Crystal record: Cd2PbHgSTe3 (Pm)

This crystal was modelled from Cd3HgSTe3 (Pm; itself made from CdTe by substitution) by replacing 33.3% of the Cd by Pb in an ordered pattern.

Method
The geometry is from HSE06 (our DFT code, 420 eV cutoff) under symmetry constraints. Single-point runs followed with G0W0@HSE06 (VASP).

Computing times, on virtual CPUs of a shared AMD EPYC server
Method | k-points | One run
HSE06 (our DFT code) | 3×5×3 | 2.3 min on 2 CPUs
r2SCAN (our DFT code) | 3×6×3 | 80 s on 1 CPU
rSCAN (VASP) | 3×6×3 | not given
DD-r2SCANH+SOC (our DFT code) | 2×3×2 | 4.1 min on 4 CPUs
G0W0@HSE06 (VASP) | 2×2×1 | not given
evGW0@r2SCAN (VASP) | 2×2×1 | not given
One run is the wall time to compute the 8-atom cell from scratch, at fixed geometry with those k-points, plus any analysis of its bands, orbitals and charges, which differs between methods. One run of DD-r2SCANH+SOC (our DFT code) leaves out the run for its permittivity. Semilocal runs correct the energies, forces and stresses of HSE06 (our DFT code) for a coarse k-mesh, and a single run's time leaves them out.

The G0W0@HSE06 gap is rough, as its basis and k-mesh aren't fully converged. Spin-orbit coupling is left out of the properties listed below, though the crystal holds Hg, Pb and Te. The formation energy's elemental references include the S8 molecule. The HSE06 k-mesh is coarse, which can put its gap about 0.05 eV off.

Structure
The crystal is monoclinic (Pm). Its primitive cell in POSCAR format:
Cd2PbHgSTe3
1.0
7.4903 0 -0.0665
0 4.6956 0
-0.0719 0 8.0845
S Pb Cd Te Hg
1 1 2 3 1
Direct
0.636 0.5 0.646
0.5209 0 0.8052
0.0003 0 0.1762
0.5121 0.5 0.3526
0.095 0 0.8341
0.6231 0 0.1871
0.1295 0.5 0.339
0.9831 0.5 0.6599

Stability
At 0 K, HSE06 finds no imaginary vibration at the zone centre, though the machine-learned potential PET-OMAD-S finds a vibration that is very soft or unstable.

Properties
Property | Method and value
Band gap (eV) | HSE06 gives 0.87, G0W0@HSE06 gives 1.11
Formation energy (eV/atom) | HSE06 gives −0.445
Volume per atom (Å³) | HSE06 gives 35.54

In HSE06 the gap is indirect. The self-consistent evGW0@r2SCAN in the program VASP gives a band gap of 1.00 eV. Local-orbital LDA in the program CP2K disagrees on the band gap, giving 0.09 eV. LDA in the program GPAW disagrees on the band gap, giving 0.09 eV. r2SCAN-L in the program VASP has no result, as it failed a test of convergence.